Relaxed structures from a DFT study of Cl on Se's site in InSe (R3m)

They can include metastable forms and reference structures, such as a clean host or a free molecule. Learned potentials proposed many of the starting structures, and made any amorphous part.

A periodic cell (ClIn64Se63, atomic moments summing to 0.5 μB), relaxed in r2SCAN+rVV10:
128
Lattice="-16.0767 0 0 -8.0384 -13.9229 0 -8.0384 -4.641 16.8348" pbc="T T T"
In -24.12 -13.915 2.747
In -12.062 -13.92 2.749
In -20.099 -13.918 2.762
In -16.074 -13.922 2.76
In -22.103 -10.44 2.757
In -18.084 -10.442 2.761
In -14.065 -10.442 2.761
In -10.049 -10.438 2.752
In -20.095 -6.958 2.769
In -16.075 -6.957 2.762
In -12.055 -6.956 2.762
In -8.033 -6.962 2.764
In -18.087 -3.487 2.754
In -14.068 -3.474 2.763
In -10.041 -3.483 2.76
In -6.021 -3.483 2.762
Se -20.095 -11.6 4.033
Se -16.074 -11.603 4.033
Se -12.054 -11.604 4.028
Se -8.04 -11.597 4.02
Se -18.082 -8.123 4.033
Se -14.064 -8.121 4.031
Se -10.047 -8.122 4.031
Se -6.026 -8.127 4.04
Se -16.076 -4.638 4.033
Se -12.056 -4.636 4.031
Se -8.032 -4.642 4.034
Se -4.013 -4.639 4.043
Se -14.078 -1.151 4.033
Se -10.049 -1.161 4.027
Se -6.027 -1.161 4.03
Se -2.015 -1.162 4.011
Cl -24.423 -13.761 6.959
Se -20.073 -13.961 7.094
Se -16.083 -13.933 7.127
Se -12.096 -13.921 7.122
Se -18.09 -10.453 7.128
Se -14.081 -10.433 7.125
Se -10.069 -10.411 7.119
Se -20.072 -6.977 7.149
Se -8.003 -7.008 7.135
Se -16.07 -6.946 7.13
Se -12.054 -6.946 7.122
Se -14.025 -3.471 7.096
Se -9.985 -3.515 7.12
Se -5.973 -3.49 7.138
Se -22.129 -10.625 7.196
Se -17.953 -3.369 7.204
In -28.085 -16.239 8.416
In -18.099 -12.773 8.398
In -14.102 -12.751 8.402
In -10.195 -12.678 8.422
In -24.085 -9.333 8.406
In -20.129 -9.338 8.391
In -16.091 -9.268 8.397
In -12.084 -9.252 8.399
In -22.084 -5.815 8.406
In -14.064 -5.777 8.398
In -10.015 -5.831 8.395
In -18.059 -5.744 8.395
In -12 -2.349 8.376
In -7.995 -2.332 8.4
In -23.914 -16.086 8.468
In -22.132 -13.022 8.469
In -28.124 -16.251 11.203
In -20.07 -16.251 11.172
In -16.055 -16.251 11.188
In -26.075 -12.788 11.219
In -18.077 -12.771 11.188
In -14.062 -12.754 11.19
In -24.095 -9.283 11.193
In -20.095 -9.291 11.181
In -16.073 -9.275 11.185
In -12.058 -9.278 11.187
In -22.09 -5.809 11.194
In -18.076 -5.791 11.185
In -14.053 -5.796 11.189
In -10.025 -5.811 11.183
In -24.106 -16.266 11.27
In -22.065 -12.742 11.268
Se -12.042 -13.915 12.45
Se -10.043 -10.452 12.441
Se -10.026 -3.492 12.45
Se -20.049 -13.959 12.49
Se -24.098 -13.921 12.51
Se -16.06 -13.93 12.457
Se -22.097 -10.399 12.512
Se -18.078 -10.448 12.453
Se -14.065 -10.437 12.46
Se -20.076 -6.971 12.453
Se -16.064 -6.956 12.456
Se -12.04 -6.963 12.455
Se -8.025 -6.967 12.466
Se -18.11 -3.498 12.508
Se -14.012 -3.493 12.485
Se -6.018 -3.49 12.469
Se -28.135 -16.242 15.537
Se -24.115 -16.245 15.537
Se -20.096 -16.244 15.531
Se -16.077 -16.241 15.53
Se -26.128 -12.761 15.542
Se -22.104 -12.765 15.541
Se -18.085 -12.758 15.536
Se -14.067 -12.761 15.536
Se -24.117 -9.284 15.539
Se -20.095 -9.282 15.54
Se -16.076 -9.284 15.535
Se -12.06 -9.287 15.532
Se -22.105 -5.804 15.53
Se -18.087 -5.804 15.542
Se -14.071 -5.808 15.533
Se -10.05 -5.806 15.531
In -26.124 -15.083 16.807
In -22.103 -15.086 16.808
In -18.087 -15.081 16.8
In -14.068 -15.081 16.805
In -24.115 -11.602 16.809
In -20.093 -11.601 16.809
In -16.075 -11.601 16.809
In -12.06 -11.601 16.814
In -22.106 -8.12 16.807
In -18.083 -8.125 16.809
In -14.066 -8.124 16.807
In -10.052 -8.125 16.803
In -20.099 -4.641 16.806
In -16.074 -4.642 16.807
In -12.061 -4.641 16.798
In -8.038 -4.64 16.795

A periodic cell (ClIn24Se23, atomic moments summing to 0.6 μB), relaxed in r2SCAN+rVV10:
48
Lattice="-8.0384 2.3205 -8.4174 -2.0096 -8.1217 -8.4174 -10.048 1.1602 8.4174" pbc="T T T"
In -10.056 -5.822 -14.111
Se -10.061 -3.52 -12.807
Cl -9.745 -6.005 -9.774
Se -6.019 -5.817 -9.728
Se -12.062 -2.381 -9.714
Se -8.06 -2.366 -9.724
In -16.036 -4.688 -8.433
In -11.968 -4.686 -8.355
In -7.954 -4.631 -8.4
In -14.036 -1.216 -8.421
In -10.077 -1.201 -8.44
In -4.039 -4.678 -5.661
In -6.045 -1.188 -5.677
In -16.063 -4.693 -5.645
In -8.117 -4.684 -5.611
In -14.055 -1.186 -5.63
In -10.08 -1.173 -5.649
In -12.261 -4.564 -5.55
Se -10.149 -5.78 -4.374
Se -6.059 -5.833 -4.402
Se -16.08 -2.353 -4.389
Se -4.053 -2.367 -4.388
Se -8.058 -2.343 -4.403
Se -6.056 1.131 -4.411
Se -14.084 1.16 -4.392
Se -10.042 1.163 -4.395
Se -12.05 -2.23 -4.258
Se -14.172 -5.902 -4.243
Se -12.05 -4.654 -1.313
Se -8.022 -4.678 -1.277
Se -14.053 -1.172 -1.295
Se -10.036 -1.161 -1.288
Se -6.028 -1.199 -1.301
Se -2.014 -1.204 -1.304
Se -16.064 2.301 -1.315
Se -12.002 2.309 -1.28
In -14.053 -3.495 -0.032
In -10.039 -3.512 -0.031
In -8.012 -0.118 0.013
In -16.078 -0.018 -0.048
In -12.053 0.006 -0.006
In -4.016 -0.024 -0.041
In -4.029 -0.031 2.748
In -10.057 -3.524 2.757
In -12.087 -0.023 2.788
In -8.067 0.03 2.802
Se -10.055 -1.2 4.021
In -10.042 1.133 8.359

A periodic cell (ClIn24Se23, charge +1), relaxed in HSE06:
48
Lattice="-8.0384 2.3205 -8.4174 -2.0096 -8.1217 -8.4174 -10.048 1.1602 8.4174" pbc="T T T"
In -10.04 -5.795 -14.118
Se -10.042 -3.489 -12.848
Se -6.051 -5.806 -9.735
Se -12.046 -2.33 -9.742
Se -8.052 -2.335 -9.737
Cl -10.051 -5.792 -9.313
In -16.083 -4.652 -8.483
In -10.047 -1.152 -8.464
In -12.241 -4.543 -8.364
In -7.861 -4.534 -8.352
In -16.074 -4.64 -5.694
In -4.01 -4.644 -5.687
In -14.062 -1.161 -5.693
In -10.039 -1.152 -5.683
In -6.021 -1.148 -5.685
In -12.076 -4.631 -5.586
In -8.018 -4.632 -5.581
Se -14.088 -5.811 -4.397
Se -10.045 -5.797 -4.394
Se -5.998 -5.811 -4.399
Se -16.063 -2.321 -4.442
Se -12.05 -2.292 -4.408
Se -8.028 -2.291 -4.408
Se -4.02 -2.326 -4.43
Se -14.036 1.147 -4.412
Se -10.032 1.163 -4.434
Se -6.023 1.171 -4.439
Se -12.064 -4.645 -1.327
Se -8.044 -4.647 -1.317
Se -14.068 -1.16 -1.308
Se -2.023 -1.164 -1.317
Se -10.045 -1.15 -1.314
Se -6.038 -1.138 -1.318
Se -16.08 2.315 -1.322
Se -12.04 2.305 -1.331
In -14.058 -3.485 -0.06
In -10.061 -3.5 -0.058
In -6.033 -3.486 -0.07
In -16.077 0.006 -0.055
In -12.066 -0.006 -0.04
In -4.015 -0.003 -0.04
In -8.047 -0.205 0.064
In -10.048 -3.493 2.729
In -12.062 -0.002 2.744
In -4.004 0.003 2.74
In -8.041 -0.013 2.838
Se -10.068 -1.185 4.011
In -10.054 1.154 8.354

A periodic cell (ClIn24Se23, net moment 1 μB), relaxed in HSE06:
48
Lattice="-8.0384 2.3205 -8.4174 -2.0096 -8.1217 -8.4174 -10.048 1.1602 8.4174" pbc="T T T"
In -10.05 -5.797 -14.11
Se -10.045 -3.48 -12.853
Se -5.984 -5.833 -9.751
Cl -10.355 -5.635 -9.838
Se -12.079 -2.292 -9.726
Se -8.06 -2.511 -9.647
In -16.131 -4.646 -8.457
In -10.017 -1.21 -8.464
In -6.059 -1.24 -8.459
In -8.053 -4.908 -8.381
In -12.232 -4.545 -8.422
In -16.076 -4.633 -5.674
In -4.028 -4.645 -5.682
In -10.038 -1.164 -5.683
In -6.042 -1.163 -5.673
In -14.069 -1.146 -5.679
In -12.025 -4.654 -5.632
In -8.02 -4.63 -5.588
Se -14.059 -5.797 -4.419
Se -5.994 -5.833 -4.387
Se -16.064 -2.316 -4.419
Se -12.053 -2.318 -4.43
Se -8.042 -2.281 -4.37
Se -4.036 -2.331 -4.41
Se -14.019 1.154 -4.396
Se -10.048 1.157 -4.45
Se -6.027 1.169 -4.427
Se -10.049 -5.792 -4.346
Se -12.011 -4.623 -1.295
Se -8.048 -4.635 -1.288
Se -14.035 -1.158 -1.28
Se -1.968 -1.205 -1.311
Se -6.013 -1.143 -1.33
Se -16.093 2.263 -1.296
Se -12.11 2.316 -1.295
Se -9.913 -1.04 -1.208
In -14.05 -3.49 -0.05
In -3.979 -0.027 -0.075
In -10.021 -3.411 -0.033
In -6.05 -3.44 -0.045
In -12.02 -0.001 -0.014
In -7.842 0.162 0.054
In -10.045 -3.469 2.749
In -4.015 0.007 2.71
In -12.064 -0.015 2.77
In -8.048 -0.01 2.844
Se -10.078 -1.183 4.066
In -10.034 1.161 8.362

A periodic cell (ClIn24Se23, charge -1), relaxed in HSE06:
48
Lattice="-8.0384 2.3205 -8.4174 -2.0096 -8.1217 -8.4174 -10.048 1.1602 8.4174" pbc="T T T"
In -10.046 -5.793 -14.094
Se -10.013 -3.451 -12.894
Cl -10.646 -5.41 -10.176
Se -5.959 -5.857 -9.73
Se -12.136 -2.229 -9.699
Se -8.096 -2.631 -9.621
In -12.232 -4.541 -8.489
In -10.01 -1.261 -8.47
In -6.117 -1.309 -8.459
In -8.197 -5.168 -8.41
In -16.186 -4.635 -8.431
In -11.952 -4.7 -5.696
In -4.043 -4.653 -5.671
In -16.079 -4.629 -5.654
In -7.956 -4.614 -5.655
In -10.013 -1.2 -5.692
In -6.057 -1.175 -5.667
In -14.053 -1.144 -5.627
Se -14.025 -5.787 -4.459
Se -12.03 -2.369 -4.453
Se -10.045 1.126 -4.477
Se -10.006 -5.817 -4.374
Se -16.069 -2.315 -4.396
Se -4.036 -2.328 -4.409
Se -6.028 1.16 -4.413
Se -5.969 -5.852 -4.345
Se -8.032 -2.291 -4.339
Se -13.991 1.136 -4.328
Se -11.978 -4.596 -1.255
Se -8.052 -4.62 -1.262
Se -14.037 -1.164 -1.254
Se -6.01 -1.153 -1.298
Se -1.947 -1.222 -1.279
Se -16.119 2.227 -1.274
Se -12.189 2.329 -1.262
Se -9.84 -0.921 -1.167
In -3.967 -0.05 -0.064
In -12.034 -6.949 -0.038
In -14.06 -3.501 -0.034
In -6.078 -3.405 0.015
In -9.985 -3.309 -0.044
In -12.007 0.01 -0.006
In -7.691 0.409 0.052
In -10.014 -3.433 2.733
In -4.026 0 2.731
In -8.027 -0.077 2.801
In -12.045 -0.031 2.779
Se -10.071 -1.187 4.102

A periodic cell (ClIn24Se23, net moment 1 μB), relaxed in HSE06:
48
Lattice="-8.0384 2.3205 -8.4174 -2.0096 -8.1217 -8.4174 -10.048 1.1602 8.4174" pbc="T T T"
In -10.047 -5.8 -14.089
Se -10.059 -3.477 -12.845
Cl -9.809 -5.543 -9.854
Se -6.004 -5.814 -9.715
Se -8.021 -2.267 -9.717
Se -12.062 -2.403 -9.646
In -7.918 -4.556 -8.462
In -12.067 -4.756 -8.392
In -16.065 -4.633 -8.444
In -10.066 -1.18 -8.435
In -8.078 -4.675 -5.67
In -16.068 -4.646 -5.661
In -4.025 -4.632 -5.675
In -10.055 -1.156 -5.652
In -6.028 -1.162 -5.666
In -12.048 -4.662 -5.594
In -14.06 -1.164 -5.645
Se -14.077 -5.832 -4.393
Se -10.031 -5.828 -4.371
Se -6.037 -5.798 -4.434
Se -16.084 -2.327 -4.408
Se -12.046 -2.321 -4.379
Se -8.04 -2.343 -4.438
Se -4.027 -2.323 -4.405
Se -10.027 1.163 -4.395
Se -6.025 1.16 -4.42
Se -14.01 1.118 -4.331
Se -12.05 -4.661 -1.288
Se -8.025 -4.634 -1.274
Se -14.081 -1.169 -1.295
Se -10.078 -1.186 -1.323
Se -2.056 -1.18 -1.272
Se -16.075 2.341 -1.285
Se -12.058 2.305 -1.302
Se -6.136 -1.092 -1.208
In -14.045 -3.484 -0.037
In -10.044 -3.483 -0.029
In -6.031 -3.459 -0.013
In -16.055 0.03 -0.028
In -12.061 -0.02 -0.046
In -4.059 -0.007 -0.01
In -0.026 -0.017 -0.033
In -8.204 0.109 0.033
In -12.06 -0.017 2.745
In -10.054 -3.472 2.755
In -8.023 -0.072 2.836
In -4.019 -0.02 2.773
Se -10.09 -1.182 4.057

A periodic cell (ClIn24Se23, charge +1), relaxed in DD-RSH-CAM:
48
Lattice="-8.0384 2.3205 -8.4174 -2.0096 -8.1217 -8.4174 -10.048 1.1602 8.4174" pbc="T T T"
In -10.04 -5.795 -14.108
Se -10.042 -3.489 -12.837
Se -12.046 -2.33 -9.753
Se -6.051 -5.806 -9.746
Se -8.052 -2.335 -9.748
Cl -10.051 -5.791 -9.324
In -16.083 -4.652 -8.492
In -10.047 -1.152 -8.473
In -12.241 -4.543 -8.374
In -7.861 -4.534 -8.362
In -16.074 -4.64 -5.684
In -4.01 -4.644 -5.677
In -14.062 -1.161 -5.684
In -10.039 -1.152 -5.673
In -6.021 -1.149 -5.675
In -12.076 -4.631 -5.576
In -8.017 -4.632 -5.572
Se -14.088 -5.811 -4.386
Se -10.045 -5.797 -4.383
Se -5.998 -5.811 -4.388
Se -16.063 -2.322 -4.431
Se -12.05 -2.292 -4.397
Se -8.028 -2.291 -4.397
Se -4.02 -2.326 -4.419
Se -14.036 1.147 -4.401
Se -10.032 1.163 -4.423
Se -6.023 1.171 -4.428
Se -12.064 -4.645 -1.338
Se -8.044 -4.647 -1.328
Se -14.068 -1.16 -1.319
Se -2.023 -1.164 -1.328
Se -10.045 -1.15 -1.324
Se -6.038 -1.138 -1.329
Se -16.08 2.315 -1.333
Se -12.041 2.305 -1.342
In -14.059 -3.485 -0.069
In -10.061 -3.5 -0.067
In -6.033 -3.486 -0.08
In -16.077 0.006 -0.064
In -12.066 -0.006 -0.05
In -4.015 -0.003 -0.049
In -8.047 -0.204 0.055
In -10.048 -3.493 2.739
In -4.004 0.003 2.749
In -12.062 -0.002 2.754
In -8.041 -0.013 2.848
Se -10.068 -1.185 4.022
In -10.054 1.154 8.345

A periodic cell (ClIn24Se23, net moment 1 μB), relaxed in DD-RSH-CAM:
48
Lattice="-8.0384 2.3205 -8.4174 -2.0096 -8.1217 -8.4174 -10.048 1.1602 8.4174" pbc="T T T"
In -10.05 -5.797 -14.101
Se -10.044 -3.48 -12.844
Se -5.988 -5.831 -9.76
Cl -10.351 -5.636 -9.843
Se -8.062 -2.512 -9.658
Se -12.078 -2.294 -9.735
In -16.13 -4.646 -8.466
In -10.018 -1.211 -8.473
In -6.06 -1.241 -8.468
In -8.055 -4.906 -8.389
In -12.226 -4.549 -8.432
In -16.076 -4.633 -5.665
In -4.029 -4.645 -5.673
In -10.038 -1.165 -5.675
In -6.042 -1.164 -5.664
In -14.069 -1.146 -5.67
In -12.025 -4.654 -5.623
In -8.017 -4.629 -5.58
Se -14.059 -5.797 -4.409
Se -5.995 -5.833 -4.377
Se -16.064 -2.316 -4.409
Se -12.053 -2.318 -4.42
Se -8.042 -2.282 -4.359
Se -4.035 -2.331 -4.4
Se -14.018 1.154 -4.385
Se -10.048 1.157 -4.44
Se -6.027 1.169 -4.417
Se -10.046 -5.794 -4.34
Se -12.011 -4.622 -1.304
Se -8.048 -4.635 -1.298
Se -14.035 -1.158 -1.29
Se -1.968 -1.204 -1.32
Se -6.016 -1.141 -1.339
Se -16.094 2.262 -1.306
Se -12.108 2.316 -1.305
Se -9.913 -1.038 -1.219
In -14.051 -3.49 -0.059
In -6.049 -3.44 -0.055
In -3.98 -0.026 -0.084
In -10.021 -3.409 -0.043
In -12.02 0 -0.023
In -7.844 0.164 0.046
In -4.015 0.007 2.719
In -10.044 -3.469 2.758
In -12.064 -0.015 2.779
In -8.048 -0.014 2.852
Se -10.077 -1.183 4.077
In -10.034 1.162 8.353

A periodic cell (ClIn24Se23, charge -1), relaxed in DD-RSH-CAM:
48
Lattice="-8.0384 2.3205 -8.4174 -2.0096 -8.1217 -8.4174 -10.048 1.1602 8.4174" pbc="T T T"
In -10.046 -5.793 -14.085
Se -10.014 -3.45 -12.884
Cl -10.641 -5.412 -10.182
Se -5.961 -5.855 -9.738
Se -12.135 -2.232 -9.709
Se -8.096 -2.627 -9.635
In -12.227 -4.545 -8.499
In -10.01 -1.26 -8.479
In -6.117 -1.31 -8.468
In -8.197 -5.158 -8.42
In -16.186 -4.636 -8.44
In -11.952 -4.7 -5.686
In -4.043 -4.654 -5.662
In -10.013 -1.2 -5.683
In -6.057 -1.176 -5.657
In -16.079 -4.629 -5.645
In -7.953 -4.613 -5.646
In -14.053 -1.144 -5.618
Se -10.046 1.126 -4.467
Se -14.025 -5.788 -4.45
Se -10.003 -5.819 -4.368
Se -12.03 -2.369 -4.443
Se -16.069 -2.315 -4.386
Se -4.035 -2.328 -4.399
Se -6.027 1.16 -4.403
Se -5.969 -5.852 -4.333
Se -8.032 -2.292 -4.328
Se -13.991 1.136 -4.316
Se -11.978 -4.595 -1.265
Se -8.052 -4.62 -1.272
Se -14.037 -1.164 -1.264
Se -6.013 -1.152 -1.307
Se -1.947 -1.222 -1.289
Se -16.119 2.227 -1.284
Se -12.188 2.329 -1.272
Se -9.844 -0.922 -1.181
In -9.986 -3.309 -0.053
In -3.967 -0.05 -0.074
In -12.034 -6.948 -0.046
In -14.06 -3.501 -0.043
In -6.078 -3.406 0.006
In -12.008 0.01 -0.015
In -7.7 0.406 0.042
In -10.014 -3.433 2.742
In -4.027 0.001 2.74
In -8.027 -0.081 2.809
In -12.044 -0.032 2.788
Se -10.07 -1.187 4.113

A periodic cell (ClIn24Se23, net moment 1 μB), relaxed in DD-RSH-CAM:
48
Lattice="-8.0384 2.3205 -8.4174 -2.0096 -8.1217 -8.4174 -10.048 1.1602 8.4174" pbc="T T T"
In -10.043 -5.797 -14.085
Se -10.057 -3.477 -12.835
Cl -9.818 -5.551 -9.891
Se -6.01 -5.816 -9.718
Se -12.062 -2.41 -9.65
Se -8.03 -2.273 -9.717
In -16.059 -4.634 -8.453
In -7.928 -4.563 -8.46
In -12.054 -4.763 -8.395
In -10.073 -1.174 -8.444
In -8.079 -4.675 -5.654
In -16.07 -4.64 -5.653
In -4.027 -4.638 -5.667
In -6.026 -1.162 -5.658
In -12.057 -4.651 -5.587
In -14.055 -1.159 -5.639
In -10.054 -1.159 -5.644
Se -14.083 -5.829 -4.384
Se -10.037 -5.834 -4.371
Se -6.04 -5.796 -4.418
Se -16.073 -2.323 -4.395
Se -12.045 -2.312 -4.361
Se -8.036 -2.344 -4.426
Se -4.027 -2.329 -4.4
Se -10.022 1.163 -4.391
Se -6.027 1.158 -4.41
Se -14 1.121 -4.315
Se -12.059 -4.661 -1.298
Se -8.03 -4.634 -1.283
Se -14.077 -1.163 -1.308
Se -10.071 -1.175 -1.329
Se -2.054 -1.177 -1.288
Se -16.073 2.338 -1.294
Se -12.053 2.303 -1.309
Se -6.14 -1.091 -1.216
In -12.058 -0.019 -0.053
In -14.05 -3.477 -0.046
In -10.049 -3.476 -0.041
In -6.032 -3.458 -0.024
In -16.056 0.025 -0.038
In -4.06 -0.013 -0.02
In -0.026 -0.019 -0.047
In -8.198 0.117 0.031
In -10.046 -3.478 2.761
In -8.019 -0.084 2.845
In -12.06 -0.015 2.755
In -4.015 -0.016 2.782
Se -10.093 -1.189 4.064
